Relaxed structures from a DFT study of As on W's site in WO3 (P21/c)

They can include metastable forms and reference structures, such as a clean host or a free molecule. Learned potentials proposed many of the starting structures, and made any amorphous part.

A periodic cell (48 O and 16 W atoms), relaxed in DD-RSH-CAM:
64
Lattice="0 -10.3897 0 10.5708 0 0.0118 5.0934 -5.1948 7.7434" pbc="T T T"
O 3.99 -6.62 0.065
O 9.23 -6.631 0.067
O 3.945 -1.438 0.064
O 9.267 -1.434 0.069
W 1.273 -9.192 1.7
W 6.417 -9.03 1.712
W 6.561 -4 1.702
W 1.13 -3.839 1.708
O 5.102 -10.232 1.809
O 10.38 -5.036 1.818
O 2.507 -10.484 1.85
O 7.769 -10.454 1.887
O 10.394 -10.239 1.855
O 2.481 -5.258 1.885
O 7.791 -5.297 1.866
O 5.11 -5.042 1.857
O 2.725 -7.897 2.065
O 8.02 -7.911 2.109
O 5.394 -7.591 2.052
O 10.705 -7.62 2.076
O 2.724 -2.711 2.11
O 8.002 -2.707 2.077
O 5.411 -2.428 2.069
O 10.676 -2.397 2.056
W 3.938 -11.796 2.221
W 9.064 -11.654 2.216
W 9.228 -6.601 2.228
W 3.779 -6.458 2.21
O 3.914 -11.521 3.926
O 9.15 -11.538 3.936
O 6.476 -9.244 3.867
O 11.772 -9.203 3.866
O 3.864 -6.343 3.932
O 9.2 -6.335 3.935
O 11.755 -4.052 3.873
O 6.484 -4.007 3.872
W 6.587 -9.097 5.584
W 11.719 -8.962 5.577
W 11.871 -3.9 5.591
W 6.432 -3.768 5.579
O 4.951 -13.133 5.72
O 12.929 -12.855 5.691
O 7.636 -12.848 5.735
O 10.241 -7.944 5.721
O 7.645 -7.662 5.691
O 12.917 -7.654 5.731
O 10.256 -13.17 5.761
O 4.971 -7.972 5.753
O 10.555 -10.527 5.947
O 7.882 -10.302 5.915
O 13.145 -10.273 5.943
O 7.864 -5.08 5.94
O 13.169 -5.105 5.921
O 5.258 -10.516 5.987
O 5.268 -5.332 5.953
O 10.546 -5.327 5.995
W 9.235 -11.721 6.089
W 14.387 -11.566 6.102
W 14.519 -6.526 6.093
W 9.102 -6.374 6.098
O 6.393 -14.152 7.731
O 11.693 -14.101 7.74
O 11.684 -8.962 7.736
O 6.406 -8.909 7.737
